Crystal record: Cs5AgAs2 (R-3m)

Cs5AgAs2 was built from Rb5AgAs2 (R-3m) by replacing Rb by Cs.

How was it computed?
PBEsol: plane-wave DFT (VASP), gave the structure
HSE06: hybrid DFT (VASP), relaxed for itself
PET-OMat-S+D3(BJ): machine-learned potential, relaxed for itself

Computing times, on virtual CPUs of a shared AMD EPYC server
Method | k-points | One run
PBEsol (VASP) | 5×5×5 | 2.7 min on 1 CPU
r2SCAN (VASP) | 5×5×5 | 4.3 min on 2 CPUs
LMBJ (VASP) | 5×5×5 | 14 min on 1 CPU
HSE06 (VASP) | 3×3×3 | 4.9 min on 16 CPUs
PET-OMat-S+D3(BJ) | n/a | under 1 s on 1 CPU
One run is the wall time to compute the 8-atom cell from scratch, at fixed geometry with those k-points, plus any analysis of its bands, orbitals and charges, which differs between methods. Semilocal runs correct the energies, forces and stresses of HSE06 (VASP) for a coarse k-mesh, and a single run's time leaves them out.

The HSE06 k-mesh is coarse, which can put its gap about 0.05 eV off.

Where are the atoms?
The crystal is trigonal (R-3m). Its primitive cell in fractional coordinates:
a, b, c = 6.158, 6.158, 10.096 Å; α, β, γ = 90°, 107.76°, 120°
As 0.8232 0.4116 0.2348
As 0.1768 0.5884 0.7652
Cs 0 0 0
Cs 0.2695 0.1348 0.4043
Cs 0.7305 0.8652 0.5957
Cs 0.5662 0.2831 0.8492
Cs 0.4338 0.7169 0.1508
Ag 0 0.5 0.5

What does the calculation predict?
Property | Method and value
Band gap (eV) | PBEsol gives 0.79, HSE06 gives 1.28
Formation energy (eV/atom) | PBEsol gives −0.338, HSE06 gives −0.353, PET-OMat-S+D3(BJ) gives −0.328
Volume per atom (Å³) | PBEsol gives 38.78, HSE06 gives 41.48, PET-OMat-S+D3(BJ) gives 39.84
Bulk modulus (GPa) | PBEsol gives 16, PET-OMat-S+D3(BJ) gives 15

In PBEsol the gap is indirect; the valence edge is mainly As p; the conduction edge is mainly Cs s and As s. Local-orbital WC in the program SIESTA disagrees on the formation energy, giving −0.504 eV/atom. Hartree-Fock in the program VASP has no result, as it failed a test of convergence.

What is known of its stability?
At 0 K, local-orbital WC in the program SIESTA finds no imaginary vibration at the zone centre, though PET-OMat-S+D3(BJ) finds a vibration that is very soft or unstable.